Relaxed structures: Ru2Ni2Cu3

The amount of Ag in Ru2Ni2Cu3 was varied, by putting it in place of one Ru atom (next to 6 Cu and 6 Ru) in cells of 28 and 14 atoms. In each cell the atoms and the lattice relaxed.

Ru2Ni2Cu3 (R3m), relaxed in r2SCAN:
{"group": "R3m", "cell": {"a": 2.58, "c": 43.531}, "sites": [["Cu", "3a", 0, 0, 0.1443], ["Cu", "3a", 0, 0, 0.4308], ["Cu", "3a", 0, 0, 0.9977], ["Ni", "3a", 0, 0, 0.2847], ["Ni", "3a", 0, 0, 0.857], ["Ru", "3a", 0, 0, 0.5711], ["Ru", "3a", 0, 0, 0.7143]]}

Ag substituting for Ru (next to 6 Cu and 6 Ru) in Ru2Ni2Cu3 (R3m), 12.5% Ag, relaxed in r2SCAN:
{"group": "R3m", "cell": {"a": 5.179, "c": 43.581}, "sites": [["Ag", "3a", 0, 0, 0.2858], ["Cu", "3a", 0, 0, 0.002], ["Cu", "3a", 0, 0, 0.5693], ["Cu", "3a", 0, 0, 0.8551], ["Cu", "9b", 0.0025, 0.5013, 0.5684], ["Cu", "9b", 0.1668, 0.3336, 0.1888], ["Cu", "9b", 0.168, 0.3361, 0.3365], ["Ni", "3a", 0, 0, 0.1429], ["Ni", "3a", 0, 0, 0.7159], ["Ni", "9b", 0.0002, 0.5001, 0.7155], ["Ni", "9b", 0.0005, 0.5003, 0.1428], ["Ru", "3a", 0, 0, 0.4292], ["Ru", "9b", 0.0002, 0.5001, 0.2856], ["Ru", "9b", 0.167, 0.3339, 0.7623]]}

Ag substituting for Ru (next to 6 Cu and 6 Ru) in Ru2Ni2Cu3 (R3m), 12.5% Ag, relaxed in PBEsol:
{"group": "R3m", "cell": {"a": 5.157, "c": 43.428}, "sites": [["Ag", "3a", 0, 0, 0.2858], ["Cu", "3a", 0, 0, 0.0018], ["Cu", "3a", 0, 0, 0.5695], ["Cu", "3a", 0, 0, 0.8553], ["Cu", "9b", 0.0023, 0.5012, 0.5686], ["Cu", "9b", 0.1668, 0.3336, 0.1889], ["Cu", "9b", 0.1679, 0.3357, 0.3363], ["Ni", "3a", 0, 0, 0.1429], ["Ni", "3a", 0, 0, 0.7157], ["Ni", "9b", 0.0003, 0.5001, 0.7154], ["Ni", "9b", 0.0004, 0.5002, 0.1429], ["Ru", "3a", 0, 0, 0.4292], ["Ru", "9b", 0.0002, 0.5001, 0.2856], ["Ru", "9b", 0.1669, 0.3338, 0.7624]]}

Ag substituting for Ru (next to 6 Cu and 6 Ru) in Ru2Ni2Cu3 (R3m), 25% Ag, relaxed in r2SCAN:
14
Lattice="1.2991 2.2502 0 -1.2991 2.2502 0 1.2991 -0.7501 29.1548" pbc="T T T"
Ag 0 3 2.081
Cu 0 1.5 4.398
Cu 1.299 2.25 6.414
Ni 0 3 8.407
Ru 0 1.5 10.456
Ni 1.299 2.25 12.492
Cu 0 3 14.498
Ru 0 1.5 16.663
Cu 1.299 2.25 18.822
Cu 1.299 0.75 20.849
Ni 0 1.5 22.845
Ru 1.299 2.25 24.89
Ni 1.299 0.75 26.93
Cu 0 1.5 28.917

Ag substituting for Ru (next to 6 Cu and 6 Ru) in Ru2Ni2Cu3 (R3m), 25% Ag, relaxed in PBEsol:
14
Lattice="1.2934 2.2402 0 -1.2934 2.2402 0 1.2934 -0.7467 29.0354" pbc="T T T"
Ag 0 2.987 2.073
Cu 0 1.493 4.362
Cu 1.293 2.24 6.373
Ni 0 2.987 8.362
Ru 0 1.493 10.406
Ni 1.293 2.24 12.441
Cu 0 2.987 14.444
Ru 0 1.493 16.595
Cu 1.293 2.24 18.742
Cu 1.293 0.747 20.762
Ni 0 1.493 22.755
Ru 1.293 2.24 24.797
Ni 1.293 0.747 26.834
Cu 0 1.493 28.819
